Relaxed structures: ZnTe

In ZnTe, a fraction x of the Te atoms was replaced by S. Every composition used one cell of 8 atoms with 4 of these sites, and the atoms and the lattice relaxed.

Zn2TeS (P-4m2), relaxed in PBE (Quantum ESPRESSO):
{"group": "P-4m2", "cell": {"a": 4.118, "c": 5.792}, "sites": [["S", "1d", 0, 0, 0.5], ["Te", "1b", 0.5, 0.5, 0], ["Zn", "2g", 0, 0.5, 0.2813]]}
